Relaxed structures: MgAl2

One point defect at a time was put into MgAl2: Al vacancy (next to 8 Al and 4 Mg); Mg vacancy. The perfect cell has 36 atoms. Its lattice was held, and the atoms relaxed.

A neutral Al vacancy (next to 8 Al and 4 Mg) in MgAl2 (Cmcm), 36-atom cell, relaxed in PBE (VASP):
{"group": "Amm2", "cell": {"a": 8.331, "b": 12.576, "c": 12.607}, "sites": [["Al", "2a", 0, 0, 0.0847], ["Al", "2a", 0, 0, 0.7468], ["Al", "2b", 0.5, 0, 0.7464], ["Al", "4c", 0.246, 0, 0.9273], ["Al", "4c", 0.2506, 0, 0.582], ["Al", "4d", 0, 0.1633, 0.5831], ["Al", "4d", 0, 0.1667, 0.2445], ["Al", "4e", 0.5, 0.1636, 0.5826], ["Al", "4e", 0.5, 0.1743, 0.247], ["Al", "8f", 0.2478, 0.1738, 0.0838], ["Al", "8f", 0.2518, 0.1658, 0.4193], ["Mg", "2a", 0, 0, 0.4114], ["Mg", "2b", 0.5, 0, 0.4159], ["Mg", "4c", 0.2675, 0, 0.2367], ["Mg", "4d", 0, 0.1685, 0.9186], ["Mg", "4e", 0.5, 0.1583, 0.9267], ["Mg", "8f", 0.2505, 0.1628, 0.7506]]}

A neutral Mg vacancy in MgAl2 (Cmcm), 36-atom cell, relaxed in PBE (VASP):
{"group": "Amm2", "cell": {"a": 8.331, "b": 12.576, "c": 12.607}, "sites": [["Al", "2a", 0, 0, 0.5783], ["Al", "2a", 0, 0, 0.9275], ["Al", "2b", 0.5, 0, 0.5816], ["Al", "2b", 0.5, 0, 0.9237], ["Al", "4c", 0.2475, 0, 0.7441], ["Al", "4c", 0.2611, 0, 0.0915], ["Al", "4d", 0, 0.1645, 0.4205], ["Al", "4d", 0, 0.1677, 0.0839], ["Al", "4e", 0.5, 0.1647, 0.0878], ["Al", "4e", 0.5, 0.1725, 0.4229], ["Al", "8f", 0.2488, 0.1647, 0.5818], ["Al", "8f", 0.2555, 0.1676, 0.244], ["Mg", "2a", 0, 0, 0.2482], ["Mg", "4c", 0.2675, 0, 0.4074], ["Mg", "4d", 0, 0.1667, 0.7487], ["Mg", "4e", 0.5, 0.1638, 0.7483], ["Mg", "8f", 0.2488, 0.1648, 0.9198]]}
